Relaxed structures: KAg2AsO4

In KAg2AsO4, every K atom was replaced by Li, In, Au or Tl. Each began in the structure of KAg2AsO4, and the atoms and the lattice relaxed within its symmetry.

InAg2AsO4 (I-42m), unstable to distortion according to a learned potential, relaxed in PBE (VASP):
{"group": "I-42m", "cell": {"a": 5.549, "c": 8.774}, "sites": [["Ag", "4d", 0, 0.5, 0.25], ["As", "2a", 0, 0, 0], ["In", "2b", 0, 0, 0.5], ["O", "8i", 0.1833, 0.1833, 0.1116]]}

TlAg2AsO4 (I-42m), held on the lattice of KAg2AsO4, relaxed in PBE (VASP):
{"group": "I-42m", "cell": {"a": 5.991, "c": 7.209}, "sites": [["Ag", "4d", 0, 0.5, 0.25], ["As", "2a", 0, 0, 0], ["O", "8i", 0.1686, 0.1686, 0.1369], ["Tl", "2b", 0, 0, 0.5]]}
